Relaxed structures: Te

In pure Te, one Te atom in 64 was replaced by Se or I. All runs used one cell of 64 atoms, in which the atoms and the lattice relaxed.

Te (Pm-3m), relaxed in r2SCAN:
{"group": "Pm-3m", "cell": {"a": 3.19}, "sites": [["Te", "1a", 0, 0, 0]]}

Se substituting for Te in Te (Pm-3m), 1 in 64, relaxed in r2SCAN:
{"group": "Pm-3m", "cell": {"a": 12.742}, "sites": [["Se", "1a", 0, 0, 0], ["Te", "1b", 0.5, 0.5, 0.5], ["Te", "3c", 0, 0.5, 0.5], ["Te", "3d", 0, 0, 0.5], ["Te", "6e", 0, 0, 0.2452], ["Te", "6f", 0.2496, 0.5, 0.5], ["Te", "8g", 0.249, 0.249, 0.249], ["Te", "12h", 0, 0.2493, 0.5], ["Te", "12i", 0, 0.2482, 0.2482], ["Te", "12j", 0.2493, 0.2493, 0.5]]}

Se substituting for Te in Te (Pm-3m), 1 in 64, relaxed in PBEsol:
{"group": "Pm-3m", "cell": {"a": 12.588}, "sites": [["Se", "1a", 0, 0, 0], ["Te", "1b", 0.5, 0.5, 0.5], ["Te", "3c", 0, 0.5, 0.5], ["Te", "3d", 0, 0, 0.5], ["Te", "6e", 0, 0, 0.2444], ["Te", "6f", 0.2499, 0.5, 0.5], ["Te", "8g", 0.2495, 0.2495, 0.2495], ["Te", "12h", 0, 0.2496, 0.5], ["Te", "12i", 0, 0.2487, 0.2487], ["Te", "12j", 0.2497, 0.2497, 0.5]]}

I substituting for Te in Te (Pm-3m), 1 in 64, relaxed in r2SCAN:
{"group": "Pm-3m", "cell": {"a": 12.785}, "sites": [["I", "1a", 0, 0, 0], ["Te", "1b", 0.5, 0.5, 0.5], ["Te", "3c", 0, 0.5, 0.5], ["Te", "3d", 0, 0, 0.5], ["Te", "6e", 0, 0, 0.263], ["Te", "6f", 0.2517, 0.5, 0.5], ["Te", "8g", 0.2488, 0.2488, 0.2488], ["Te", "12h", 0, 0.2529, 0.5], ["Te", "12i", 0, 0.2503, 0.2503], ["Te", "12j", 0.2502, 0.2502, 0.5]]}

I substituting for Te in Te (Pm-3m), 1 in 64, relaxed in PBEsol:
{"group": "Pm-3m", "cell": {"a": 12.626}, "sites": [["I", "1a", 0, 0, 0], ["Te", "1b", 0.5, 0.5, 0.5], ["Te", "3c", 0, 0.5, 0.5], ["Te", "3d", 0, 0, 0.5], ["Te", "6e", 0, 0, 0.2609], ["Te", "6f", 0.2508, 0.5, 0.5], ["Te", "8g", 0.2491, 0.2491, 0.2491], ["Te", "12h", 0, 0.2518, 0.5], ["Te", "12i", 0, 0.2502, 0.2502], ["Te", "12j", 0.25, 0.25, 0.5]]}
